Relaxed structures from a DFT study of Br on O's site in HfO2 (Pca21)

They can include metastable forms and reference structures, such as a clean host or a free molecule. Learned potentials proposed many of the starting structures, and made any amorphous part.

A periodic cell (BrHf32O63, charge -4, atomic moments summing to 0.8 μB), relaxed in HSE06:
96
Lattice="10.4923 0 0 5.2462 -10.0601 0 5.2462 0 -10.1175" pbc="T T T"
Hf 15.908 -8.912 -10.102
Hf 13.284 -6.194 -10.102
Hf 18.516 -6.183 -10.085
Hf 15.887 -3.87 -10.114
Hf 8.103 -1.221 -10.083
Hf 13.193 -1.328 -9.982
O 17.295 -10.047 -8.97
O 19.831 -9.978 -8.933
O 11.822 -5.118 -8.859
O 14.479 -4.883 -8.866
O 9.155 -4.612 -8.883
O 6.757 -0.17 -8.853
O 14.636 -9.984 -8.829
O 17.072 -5.223 -8.843
O 11.465 -2.524 -8.755
O 16.403 -7.863 -8.324
O 13.784 -7.269 -8.33
O 8.463 -7.052 -8.285
O 5.94 -2.84 -8.322
O 8.58 -2.166 -8.154
O 13.868 -2.205 -8.224
Br 10.995 -7.874 -8.081
Hf 18.24 -8.821 -7.68
Hf 15.53 -6.182 -7.605
Hf 5.103 -1.151 -7.596
Hf 13.197 -9.051 -7.543
Hf 7.596 -3.874 -7.545
Hf 12.782 -3.843 -7.494
Hf 10.365 -1.528 -7.372
Hf 10.186 -5.646 -7.333
O 9.128 -9.815 -6.382
O 11.76 -0.211 -6.4
O 14.428 -9.987 -6.29
O 6.336 -5.218 -6.316
O 14.331 -4.804 -6.308
O 6.529 -0.21 -6.333
O 11.928 -5.377 -6.23
O 8.785 -4.763 -6.112
O 17.674 -7.925 -5.921
O 14.999 -7.275 -5.882
O 7.079 -2.807 -5.778
O 12.355 -2.766 -5.786
O 4.526 -2.126 -5.776
O 12.521 -8.003 -5.645
O 9.762 -7.093 -5.565
O 9.768 -2.159 -5.546
Hf 15.961 -8.92 -5.153
Hf 10.697 -8.826 -5.072
Hf 10.658 -3.955 -5.093
Hf 13.324 -1.111 -5.09
Hf 13.354 -6.226 -5.023
Hf 5.379 -3.85 -5.029
Hf 8.008 -1.184 -5.01
Hf 7.909 -6.356 -4.866
O 9.285 -9.888 -3.858
O 14.502 -9.828 -3.821
O 6.697 -5.07 -3.817
O 14.57 -4.93 -3.777
O 6.633 -0.188 -3.79
O 11.848 -0.165 -3.837
O 6.195 -7.576 -3.706
O 11.943 -5.245 -3.742
O 9.313 -4.894 -3.72
O 5.933 -2.808 -3.266
O 3.309 -2.195 -3.308
O 11.197 -7.91 -3.228
O 13.861 -7.273 -3.206
O 11.215 -2.86 -3.153
O 8.556 -2.15 -3.234
O 8.563 -7.223 -3.088
Hf 7.742 -3.855 -2.572
Hf 5.03 -1.14 -2.56
Hf 12.925 -8.939 -2.508
Hf 10.324 -6.229 -2.498
Hf 12.918 -3.846 -2.499
Hf 10.304 -1.129 -2.54
Hf 7.48 -8.887 -2.437
Hf 5.06 -6.387 -2.444
O 14.209 -10.023 -1.265
O 9.047 -9.87 -1.26
O 6.477 -5.302 -1.28
O 3.858 -4.897 -1.278
O 6.377 -0.196 -1.289
O 11.686 -5.227 -1.246
O 9.069 -4.855 -1.247
O 1.338 -0.483 -1.22
O 7.154 -2.913 -0.865
O 4.502 -2.222 -0.805
O 7.135 -7.913 -0.654
O 12.388 -7.862 -0.748
O 4.472 -7.237 -0.661
O 9.774 -7.186 -0.664
O 9.763 -2.217 -0.688
O 1.968 -2.965 -0.622
Hf 5.385 -9.053 -0.292
Hf 5.439 -3.886 -0.098

A periodic cell (BrHf32O63, charge -5), relaxed in HSE06:
96
Lattice="10.4923 0 0 5.2462 -10.0601 0 5.2462 0 -10.1175" pbc="T T T"
Hf 15.936 -8.9 -10.095
Hf 13.274 -6.219 -10.116
Hf 15.9 -3.906 -10.116
Hf 8.135 -1.252 -10.065
Hf 18.692 -6.169 -10.015
Hf 13.164 -1.357 -9.978
O 17.284 -10.057 -8.933
O 19.81 -9.97 -8.931
O 14.486 -4.898 -8.891
O 9.01 -4.376 -8.857
O 14.634 -9.966 -8.83
O 17.062 -5.231 -8.842
O 11.888 -5.077 -8.831
O 11.475 -2.491 -8.768
O 6.731 -0.183 -8.848
O 16.407 -7.873 -8.29
O 13.792 -7.277 -8.333
O 5.923 -2.84 -8.306
Br 11.005 -7.851 -8.179
O 8.467 -7.018 -8.195
O 13.859 -2.185 -8.193
O 8.53 -2.074 -8.066
Hf 13.178 -9.062 -7.551
Hf 18.231 -8.824 -7.648
Hf 15.534 -6.176 -7.62
Hf 10.152 -5.621 -7.554
Hf 5.101 -1.131 -7.606
Hf 7.562 -3.848 -7.515
Hf 12.764 -3.795 -7.485
Hf 10.357 -1.488 -7.396
O 9.14 -9.807 -6.37
O 11.774 -0.212 -6.383
O 14.43 -9.948 -6.278
O 6.354 -5.212 -6.309
O 14.303 -4.811 -6.34
O 6.528 -0.214 -6.318
O 11.811 -5.355 -6.241
O 8.884 -4.77 -6.144
O 7.183 -7.922 -5.866
O 15.008 -7.247 -5.865
O 4.543 -2.127 -5.775
O 12.501 -7.989 -5.7
O 7.099 -2.816 -5.715
O 12.395 -2.798 -5.712
O 9.776 -7.126 -5.575
O 9.787 -2.127 -5.541
Hf 15.948 -8.909 -5.128
Hf 10.706 -8.832 -5.051
Hf 13.307 -6.22 -5.075
Hf 10.669 -3.916 -5.081
Hf 13.338 -1.115 -5.071
Hf 5.377 -3.839 -5.037
Hf 8.024 -1.162 -4.987
Hf 7.977 -6.329 -4.909
O 9.306 -9.907 -3.842
O 14.515 -9.814 -3.806
O 11.931 -5.227 -3.776
O 6.673 -5.115 -3.813
O 14.541 -4.896 -3.813
O 6.666 -0.168 -3.755
O 11.867 -0.195 -3.845
O 9.306 -4.883 -3.739
O 6.096 -7.666 -3.594
O 13.824 -7.237 -3.284
O 5.926 -2.83 -3.261
O 3.315 -2.19 -3.284
O 11.203 -7.904 -3.211
O 11.208 -2.862 -3.186
O 8.557 -2.162 -3.232
O 8.546 -7.229 -3.128
Hf 7.728 -3.86 -2.57
Hf 12.964 -8.881 -2.455
Hf 5.043 -6.287 -2.54
Hf 10.318 -6.225 -2.5
Hf 12.893 -3.844 -2.495
Hf 5.046 -1.154 -2.523
Hf 10.318 -1.108 -2.518
Hf 7.503 -8.942 -2.436
O 6.48 -5.364 -1.287
O 11.675 -5.215 -1.285
O 3.879 -4.879 -1.317
O 9.056 -4.878 -1.265
O 6.392 -0.205 -1.256
O 8.946 -0.021 -1.265
O 9.082 -9.88 -1.249
O 1.401 -0.565 -1.197
O 4.45 -7.389 -0.898
O 7.146 -2.952 -0.865
O 4.5 -2.239 -0.794
O 7.127 -7.955 -0.692
O 12.409 -7.863 -0.701
O 9.765 -7.197 -0.677
O 9.757 -2.241 -0.656
O 1.97 -2.988 -0.614
Hf 5.396 -9.13 -0.329
Hf 5.408 -3.977 -0.066

A periodic cell (BrHf32O63, atomic moments summing to 0.7 μB), relaxed in HSE06:
96
Lattice="10.4923 0 0 5.2462 -10.0601 0 5.2462 0 -10.1175" pbc="T T T"
Hf 13.266 -6.236 -10.103
Hf 8.073 -1.236 -10.092
O 19.806 -9.942 -8.952
O 11.888 -5.181 -8.873
O 17.09 -5.243 -8.856
O 9.16 -4.681 -8.858
O 6.718 -0.169 -8.916
O 11.946 -0.188 -8.87
O 14.616 -9.93 -8.843
O 14.508 -4.877 -8.839
O 8.51 -7.169 -8.358
O 16.428 -7.908 -8.319
O 13.834 -7.265 -8.315
O 11.199 -2.877 -8.314
O 5.94 -2.844 -8.34
O 13.831 -2.193 -8.324
O 8.572 -2.116 -8.218
Br 11.048 -7.912 -8.109
Hf 13.201 -9.039 -7.556
Hf 18.181 -8.863 -7.603
Hf 15.566 -6.209 -7.576
Hf 12.945 -3.875 -7.582
Hf 7.614 -3.84 -7.56
Hf 5.099 -1.159 -7.608
Hf 10.393 -1.228 -7.542
Hf 10.013 -5.814 -7.383
O 9.134 -9.824 -6.368
O 6.546 -0.208 -6.362
O 14.44 -9.893 -6.279
O 6.417 -5.167 -6.309
O 11.682 -5.15 -6.292
O 14.309 -4.851 -6.315
O 11.767 -0.157 -6.346
O 9.067 -4.524 -6.118
O 7.164 -7.859 -5.802
O 15.045 -7.209 -5.78
O 7.109 -2.817 -5.753
O 12.42 -2.806 -5.801
O 4.545 -2.147 -5.813
O 12.487 -7.937 -5.702
O 9.771 -7.077 -5.676
O 9.862 -2.089 -5.691
Hf 10.704 -8.847 -5.093
Hf 13.323 -1.144 -5.084
Hf 15.957 -8.881 -5.043
Hf 8.022 -6.162 -5.034
Hf 13.285 -6.207 -5.043
Hf 5.394 -3.829 -5.029
Hf 10.706 -3.812 -4.977
Hf 8.053 -1.192 -5.047
O 9.304 -9.863 -3.816
O 14.526 -9.87 -3.803
O 6.638 -5.2 -3.783
O 11.93 -5.214 -3.769
O 14.53 -4.851 -3.781
O 6.648 -0.186 -3.822
O 11.927 -0.183 -3.833
O 9.296 -4.843 -3.717
O 11.191 -7.891 -3.265
O 13.825 -7.206 -3.255
O 3.346 -2.184 -3.276
O 8.573 -2.204 -3.265
O 5.956 -7.916 -3.233
O 8.552 -7.204 -3.228
O 5.956 -2.856 -3.231
O 11.242 -2.867 -3.2
Hf 12.923 -8.887 -2.572
Hf 10.303 -1.21 -2.585
Hf 7.73 -8.903 -2.539
Hf 5.067 -6.226 -2.526
Hf 10.304 -6.219 -2.514
Hf 7.697 -3.888 -2.514
Hf 12.975 -3.869 -2.5
Hf 5.071 -1.174 -2.535
O 1.228 -0.277 -1.353
O 9.079 -9.902 -1.255
O 14.305 -9.927 -1.334
O 6.457 -5.256 -1.27
O 11.69 -5.224 -1.264
O 3.85 -4.89 -1.253
O 6.46 -0.199 -1.285
O 9.06 -4.874 -1.228
O 12.389 -7.894 -0.755
O 4.506 -7.274 -0.768
O 9.787 -2.197 -0.758
O 7.131 -7.935 -0.733
O 9.764 -7.235 -0.726
O 1.938 -2.902 -0.684
O 7.158 -2.885 -0.724
O 4.549 -2.204 -0.73
Hf 5.367 -9.035 -0.24
Hf 10.685 -8.903 -0.013
Hf 13.258 -6.227 -0.001
Hf 5.44 -3.889 -0.009
Hf 10.645 -3.886 0.001
Hf 8.042 -1.212 -0.002

A periodic cell (BrHf32O63, charge +1), relaxed in DD-RSH-CAM:
96
Lattice="10.4923 0 0 5.2462 -10.0601 0 5.2462 0 -10.1175" pbc="T T T"
Hf 13.271 -6.241 -10.098
Hf 18.498 -6.21 -10.088
Hf 8.061 -1.221 -10.109
Hf 13.279 -1.2 -10.114
O 19.807 -9.939 -8.959
O 17.101 -5.192 -8.855
O 9.184 -4.692 -8.855
O 6.735 -0.156 -8.922
O 11.958 -0.162 -8.867
O 14.63 -9.93 -8.832
O 11.862 -5.201 -8.822
O 14.504 -4.877 -8.838
O 5.93 -2.819 -8.352
O 16.446 -7.878 -8.32
O 13.825 -7.273 -8.327
O 8.506 -7.077 -8.259
O 11.206 -2.873 -8.319
O 13.826 -2.186 -8.328
O 8.571 -2.128 -8.257
Br 11.015 -7.966 -8.078
Hf 18.174 -8.841 -7.584
Hf 15.555 -6.203 -7.563
Hf 7.589 -3.781 -7.589
Hf 12.96 -3.847 -7.561
Hf 5.086 -1.149 -7.597
Hf 13.209 -9.037 -7.547
Hf 10.136 -5.777 -7.451
Hf 10.397 -1.225 -7.549
O 9.111 -9.853 -6.375
O 6.532 -0.203 -6.357
O 11.74 -0.149 -6.353
O 14.42 -9.935 -6.273
O 6.39 -5.176 -6.317
O 11.64 -5.112 -6.279
O 14.274 -4.881 -6.303
O 8.963 -4.729 -6.243
O 7.171 -7.872 -5.779
O 15.041 -7.236 -5.793
O 7.12 -2.832 -5.78
O 12.41 -2.804 -5.793
O 4.541 -2.175 -5.83
O 12.483 -7.922 -5.709
O 9.774 -7.091 -5.692
O 9.813 -2.176 -5.749
Hf 10.705 -8.836 -5.086
Hf 13.328 -1.155 -5.075
Hf 15.948 -8.892 -5.029
Hf 8.022 -6.215 -4.993
Hf 13.304 -6.228 -5.008
Hf 5.403 -3.842 -5.024
Hf 8.04 -1.202 -5.039
Hf 10.693 -3.802 -4.949
O 9.326 -9.877 -3.822
O 14.547 -9.902 -3.805
O 6.678 -5.196 -3.768
O 11.963 -5.194 -3.765
O 14.574 -4.877 -3.765
O 6.672 -0.17 -3.819
O 11.948 -0.168 -3.842
O 9.318 -4.86 -3.749
O 11.207 -7.874 -3.267
O 3.36 -2.193 -3.286
O 8.589 -2.222 -3.285
O 5.966 -7.902 -3.236
O 8.569 -7.21 -3.226
O 13.846 -7.224 -3.247
O 11.25 -2.855 -3.222
O 5.973 -2.844 -3.249
Hf 12.923 -8.886 -2.557
Hf 10.304 -1.217 -2.573
Hf 7.729 -8.908 -2.538
Hf 5.079 -6.232 -2.492
Hf 10.322 -6.215 -2.504
Hf 7.699 -3.875 -2.504
Hf 12.988 -3.861 -2.492
Hf 5.08 -1.173 -2.538
O 1.217 -0.258 -1.363
O 9.068 -9.901 -1.258
O 14.301 -9.925 -1.335
O 11.677 -5.206 -1.257
O 6.445 -0.174 -1.285
O 6.443 -5.224 -1.244
O 3.827 -4.897 -1.241
O 9.049 -4.883 -1.237
O 9.768 -2.199 -0.773
O 7.12 -7.912 -0.744
O 12.395 -7.877 -0.738
O 4.5 -7.266 -0.737
O 9.763 -7.23 -0.724
O 1.921 -2.88 -0.699
O 7.146 -2.868 -0.725
O 4.537 -2.201 -0.748
Hf 5.367 -9.03 -0.248
Hf 10.689 -8.891 0
Hf 5.429 -3.854 -0.015
Hf 10.631 -3.876 -0.005

A periodic cell (BrHf32O63, atomic moments summing to 0.7 μB), relaxed in DD-RSH-CAM:
96
Lattice="10.4923 0 0 5.2462 -10.0601 0 5.2462 0 -10.1175" pbc="T T T"
Hf 15.935 -8.872 -10.103
Hf 13.271 -6.23 -10.094
Hf 18.506 -6.199 -10.075
Hf 15.872 -3.868 -10.106
Hf 8.062 -1.21 -10.107
Hf 13.261 -1.213 -10.08
O 19.821 -9.935 -8.943
O 9.197 -4.662 -8.864
O 6.737 -0.143 -8.924
O 11.983 -0.1 -8.862
O 14.632 -9.924 -8.825
O 11.864 -5.158 -8.823
O 17.11 -5.176 -8.846
O 14.506 -4.885 -8.848
O 11.272 -2.712 -8.495
O 16.435 -7.857 -8.306
O 13.811 -7.265 -8.313
O 8.489 -7.058 -8.259
O 5.943 -2.812 -8.342
O 13.838 -2.199 -8.319
O 8.568 -2.121 -8.258
Br 10.996 -7.927 -8.068
Hf 18.183 -8.809 -7.576
Hf 15.549 -6.183 -7.56
Hf 7.604 -3.782 -7.581
Hf 5.078 -1.152 -7.587
Hf 13.191 -9.027 -7.534
Hf 12.894 -3.844 -7.534
Hf 10.387 -1.22 -7.542
Hf 10.199 -5.716 -7.42
O 9.1 -9.848 -6.368
O 6.524 -0.21 -6.359
O 14.414 -9.92 -6.267
O 6.4 -5.18 -6.318
O 14.306 -4.852 -6.309
O 11.73 -0.147 -6.346
O 11.779 -5.301 -6.182
O 8.942 -4.751 -6.205
O 7.163 -7.872 -5.765
O 15.042 -7.227 -5.789
O 7.114 -2.831 -5.78
O 12.389 -2.802 -5.819
O 4.532 -2.167 -5.817
O 9.791 -2.168 -5.757
O 12.511 -7.97 -5.677
O 9.783 -7.099 -5.642
Hf 10.713 -8.828 -5.076
Hf 13.32 -1.146 -5.078
Hf 15.94 -8.889 -5.025
Hf 8.026 -6.224 -4.983
Hf 13.306 -6.226 -5.012
Hf 5.394 -3.848 -5.037
Hf 10.695 -3.843 -5.02
Hf 8.042 -1.2 -5.039
O 9.316 -9.873 -3.821
O 14.546 -9.9 -3.795
O 6.664 -5.202 -3.775
O 14.559 -4.873 -3.771
O 6.671 -0.174 -3.803
O 11.947 -0.16 -3.837
O 11.951 -5.199 -3.726
O 9.311 -4.858 -3.745
O 5.957 -2.844 -3.263
O 11.24 -2.84 -3.255
O 3.346 -2.191 -3.304
O 8.578 -2.217 -3.29
O 5.957 -7.896 -3.23
O 11.193 -7.879 -3.242
O 8.558 -7.204 -3.198
O 13.839 -7.228 -3.224
Hf 10.291 -1.23 -2.569
Hf 7.72 -8.898 -2.528
Hf 12.915 -8.883 -2.538
Hf 5.059 -6.225 -2.489
Hf 10.318 -6.201 -2.5
Hf 7.695 -3.874 -2.525
Hf 12.957 -3.846 -2.493
Hf 5.072 -1.171 -2.545
O 1.202 -0.25 -1.358
O 9.051 -9.894 -1.255
O 14.279 -9.93 -1.315
O 3.812 -4.892 -1.251
O 6.418 -0.168 -1.268
O 6.438 -5.224 -1.246
O 11.659 -5.192 -1.237
O 9.037 -4.873 -1.238
O 7.151 -2.848 -0.794
O 4.51 -2.203 -0.789
O 9.765 -2.197 -0.762
O 7.112 -7.911 -0.728
O 12.392 -7.864 -0.725
O 4.502 -7.262 -0.725
O 9.755 -7.219 -0.709
O 1.908 -2.861 -0.703
Hf 5.357 -9.028 -0.229
Hf 5.435 -3.828 -0.031

A periodic cell (BrHf32O63, charge -1), relaxed in DD-RSH-CAM:
96
Lattice="10.4923 0 0 5.2462 -10.0601 0 5.2462 0 -10.1175" pbc="T T T"
Hf 15.94 -8.884 -10.062
Hf 13.289 -6.237 -10.115
Hf 18.508 -6.189 -10.095
Hf 15.865 -3.873 -10.112
Hf 8.085 -1.213 -10.094
Hf 13.192 -1.305 -9.962
O 17.355 -9.991 -8.929
O 19.89 -9.982 -8.922
O 17.11 -5.182 -8.859
O 14.511 -4.91 -8.891
O 9.197 -4.644 -8.903
O 6.783 -0.15 -8.901
O 14.682 -9.991 -8.8
O 11.838 -5.109 -8.843
O 11.489 -2.468 -8.768
O 16.432 -7.829 -8.283
O 13.818 -7.289 -8.34
O 8.503 -7.045 -8.278
O 5.961 -2.818 -8.343
O 8.607 -2.17 -8.232
O 13.883 -2.205 -8.24
Br 11.033 -7.898 -8.07
Hf 18.207 -8.773 -7.572
Hf 15.53 -6.17 -7.575
Hf 7.594 -3.817 -7.583
Hf 5.105 -1.161 -7.569
Hf 13.229 -9.059 -7.544
Hf 12.784 -3.807 -7.488
Hf 10.23 -5.637 -7.447
Hf 10.374 -1.452 -7.401
O 9.124 -9.817 -6.358
O 11.738 -0.174 -6.375
O 6.394 -5.183 -6.338
O 14.298 -4.838 -6.328
O 6.538 -0.208 -6.344
O 14.42 -9.959 -6.249
O 11.811 -5.349 -6.188
O 8.929 -4.771 -6.213
O 7.152 -7.884 -5.753
O 15.036 -7.236 -5.796
O 7.113 -2.833 -5.79
O 12.395 -2.77 -5.757
O 4.543 -2.14 -5.783
O 12.521 -7.987 -5.667
O 9.784 -7.099 -5.637
O 9.755 -2.148 -5.591
Hf 10.716 -8.811 -5.074
Hf 10.704 -3.857 -5.055
Hf 5.376 -3.847 -5.058
Hf 13.329 -1.102 -5.071
Hf 15.93 -8.921 -5.04
Hf 8.025 -6.239 -4.988
Hf 13.316 -6.234 -5.016
Hf 8.001 -1.187 -5.001
O 9.309 -9.862 -3.807
O 14.53 -9.894 -3.767
O 6.641 -5.213 -3.804
O 9.3 -4.862 -3.77
O 14.55 -4.877 -3.79
O 6.649 -0.168 -3.779
O 11.939 -0.15 -3.841
O 11.944 -5.189 -3.738
O 11.19 -7.869 -3.25
O 5.939 -2.845 -3.301
O 3.326 -2.175 -3.296
O 5.943 -7.901 -3.239
O 8.545 -7.201 -3.197
O 13.826 -7.23 -3.214
O 11.214 -2.844 -3.224
O 8.536 -2.202 -3.246
Hf 7.692 -3.894 -2.568
Hf 7.699 -8.896 -2.516
Hf 12.906 -8.89 -2.499
Hf 5.047 -6.237 -2.506
Hf 10.321 -6.197 -2.512
Hf 12.943 -3.827 -2.501
Hf 5.068 -1.171 -2.548
Hf 10.246 -1.247 -2.532
O 14.246 -9.934 -1.278
O 6.438 -5.238 -1.269
O 3.814 -4.891 -1.28
O 9.037 -4.88 -1.272
O 1.176 -0.252 -1.349
O 6.366 -0.159 -1.265
O 9.019 -9.899 -1.239
O 11.657 -5.187 -1.247
O 7.151 -2.865 -0.891
O 4.495 -2.22 -0.821
O 7.102 -7.911 -0.735
O 12.372 -7.833 -0.744
O 4.491 -7.267 -0.736
O 9.751 -7.219 -0.718
O 1.911 -2.86 -0.694
O 9.745 -2.206 -0.721
Hf 5.327 -9.04 -0.218
Hf 5.461 -3.819 -0.084

A periodic cell (BrHf32O63, charge -2, atomic moments summing to 0.8 μB), relaxed in DD-RSH-CAM:
96
Lattice="10.4923 0 0 5.2462 -10.0601 0 5.2462 0 -10.1175" pbc="T T T"
Hf 15.94 -8.883 -10.058
Hf 13.279 -6.234 -10.109
Hf 18.528 -6.196 -10.083
Hf 15.877 -3.874 -10.114
Hf 8.1 -1.221 -10.083
Hf 13.206 -1.31 -9.959
O 17.394 -9.96 -8.965
O 19.923 -10 -8.924
O 17.102 -5.2 -8.866
O 11.869 -5.078 -8.872
O 14.52 -4.908 -8.891
O 9.181 -4.619 -8.899
O 6.796 -0.142 -8.904
O 14.688 -9.985 -8.8
O 11.496 -2.457 -8.756
O 5.964 -2.822 -8.351
O 16.411 -7.838 -8.273
O 13.816 -7.28 -8.334
O 8.467 -7.071 -8.286
O 13.902 -2.204 -8.252
O 8.599 -2.157 -8.216
Br 11.031 -7.852 -8.079
Hf 18.199 -8.769 -7.566
Hf 15.538 -6.165 -7.581
Hf 7.615 -3.845 -7.593
Hf 5.123 -1.168 -7.568
Hf 13.223 -9.055 -7.543
Hf 12.808 -3.817 -7.497
Hf 10.252 -5.611 -7.363
Hf 10.371 -1.496 -7.364
O 9.123 -9.804 -6.358
O 11.726 -0.163 -6.383
O 6.392 -5.197 -6.339
O 14.367 -4.798 -6.32
O 6.538 -0.201 -6.346
O 14.414 -9.965 -6.245
O 11.973 -5.351 -6.249
O 8.829 -4.719 -6.181
O 15.037 -7.237 -5.795
O 7.08 -2.809 -5.796
O 12.355 -2.724 -5.809
O 4.531 -2.129 -5.78
O 12.529 -7.992 -5.65
O 7.151 -7.884 -5.742
O 9.796 -7.067 -5.616
O 9.751 -2.16 -5.568
Hf 10.721 -8.801 -5.075
Hf 10.682 -3.937 -5.13
Hf 5.383 -3.844 -5.07
Hf 13.321 -1.102 -5.083
Hf 15.926 -8.927 -5.04
Hf 8.011 -6.224 -4.987
Hf 13.348 -6.225 -5.024
Hf 7.999 -1.194 -5.001
O 9.305 -9.861 -3.808
O 14.53 -9.896 -3.763
O 6.629 -5.211 -3.804
O 9.283 -4.872 -3.75
O 14.538 -4.876 -3.789
O 6.645 -0.172 -3.787
O 11.936 -0.154 -3.849
O 11.923 -5.223 -3.749
O 5.928 -2.844 -3.291
O 3.316 -2.181 -3.307
O 5.94 -7.902 -3.24
O 11.177 -7.883 -3.241
O 8.536 -7.208 -3.191
O 13.826 -7.237 -3.21
O 11.212 -2.861 -3.196
O 8.521 -2.2 -3.236
Hf 7.685 -3.896 -2.561
Hf 7.695 -8.9 -2.518
Hf 12.901 -8.894 -2.497
Hf 5.038 -6.238 -2.506
Hf 10.316 -6.201 -2.513
Hf 12.919 -3.834 -2.513
Hf 10.248 -1.266 -2.539
Hf 5.058 -1.174 -2.549
O 1.169 -0.255 -1.355
O 14.234 -9.939 -1.27
O 6.432 -5.245 -1.276
O 11.655 -5.184 -1.254
O 3.817 -4.894 -1.278
O 9.031 -4.877 -1.261
O 6.354 -0.154 -1.279
O 9.009 -9.903 -1.24
O 7.153 -2.868 -0.882
O 12.368 -7.82 -0.755
O 4.503 -2.22 -0.814
O 7.104 -7.913 -0.737
O 4.497 -7.277 -0.741
O 9.749 -7.22 -0.71
O 1.923 -2.861 -0.688
O 9.748 -2.213 -0.727
Hf 5.33 -9.047 -0.215
Hf 5.457 -3.835 -0.064

A periodic cell (BrHf32O63, charge -3), relaxed in DD-RSH-CAM:
96
Lattice="10.4923 0 0 5.2462 -10.0601 0 5.2462 0 -10.1175" pbc="T T T"
Hf 15.915 -8.903 -10.103
Hf 13.298 -6.197 -10.113
Hf 18.497 -6.182 -10.1
Hf 8.095 -1.214 -10.101
Hf 13.204 -1.327 -9.98
O 17.311 -10.038 -8.969
O 19.848 -10.001 -8.945
O 14.505 -4.906 -8.893
O 9.19 -4.661 -8.891
O 6.79 -0.164 -8.854
O 14.662 -10 -8.824
O 17.1 -5.197 -8.845
O 11.821 -5.127 -8.837
O 11.454 -2.514 -8.765
O 13.794 -7.286 -8.36
O 16.424 -7.844 -8.348
O 8.495 -7.054 -8.304
O 5.948 -2.827 -8.34
O 8.594 -2.195 -8.202
O 13.859 -2.224 -8.237
Br 11 -7.907 -8.091
Hf 18.241 -8.815 -7.675
Hf 15.527 -6.188 -7.606
Hf 5.097 -1.157 -7.592
Hf 13.208 -9.047 -7.55
Hf 7.576 -3.842 -7.55
Hf 12.752 -3.824 -7.479
Hf 10.174 -5.665 -7.398
Hf 10.35 -1.496 -7.411
O 9.112 -9.842 -6.397
O 11.743 -0.211 -6.399
O 14.415 -9.99 -6.294
O 6.307 -5.172 -6.343
O 14.249 -4.862 -6.334
O 6.519 -0.207 -6.336
O 11.774 -5.368 -6.161
O 8.852 -4.845 -6.176
O 17.661 -7.913 -5.94
O 14.996 -7.287 -5.897
O 7.108 -2.817 -5.799
O 4.529 -2.152 -5.798
O 12.519 -7.99 -5.678
O 12.39 -2.788 -5.748
O 9.749 -7.14 -5.593
O 9.754 -2.161 -5.585
Hf 15.963 -8.912 -5.15
Hf 10.708 -8.829 -5.077
Hf 13.341 -1.109 -5.085
Hf 13.329 -6.237 -5.021
Hf 5.384 -3.851 -5.021
Hf 10.695 -3.865 -5.016
Hf 8.007 -1.18 -5.012
Hf 7.931 -6.389 -4.858
O 9.331 -9.912 -3.879
O 6.76 -5.037 -3.857
O 14.521 -9.843 -3.834
O 14.614 -4.953 -3.794
O 6.664 -0.169 -3.787
O 11.876 -0.14 -3.839
O 6.214 -7.549 -3.713
O 11.992 -5.19 -3.728
O 9.361 -4.887 -3.741
O 11.221 -7.881 -3.257
O 5.951 -2.793 -3.292
O 3.328 -2.197 -3.319
O 8.581 -2.161 -3.255
O 13.87 -7.277 -3.226
O 11.227 -2.824 -3.204
O 8.583 -7.224 -3.102
Hf 7.756 -3.844 -2.577
Hf 5.048 -1.141 -2.563
Hf 12.931 -8.928 -2.509
Hf 10.337 -6.229 -2.498
Hf 12.951 -3.825 -2.487
Hf 10.304 -1.113 -2.543
Hf 7.479 -8.871 -2.435
Hf 5.058 -6.401 -2.439
O 14.205 -10.025 -1.275
O 9.034 -9.878 -1.268
O 6.462 -5.275 -1.29
O 3.841 -4.896 -1.287
O 9.061 -4.864 -1.267
O 6.367 -0.169 -1.297
O 11.673 -5.21 -1.244
O 1.319 -0.46 -1.22
O 7.15 -2.893 -0.879
O 12.383 -7.851 -0.766
O 4.498 -2.229 -0.831
O 7.118 -7.891 -0.673
O 4.458 -7.231 -0.671
O 9.77 -7.196 -0.689
O 1.958 -2.942 -0.652
O 9.76 -2.225 -0.711
Hf 5.374 -9.04 -0.305
Hf 5.45 -3.858 -0.11
Hf 10.635 -3.864 -0.004
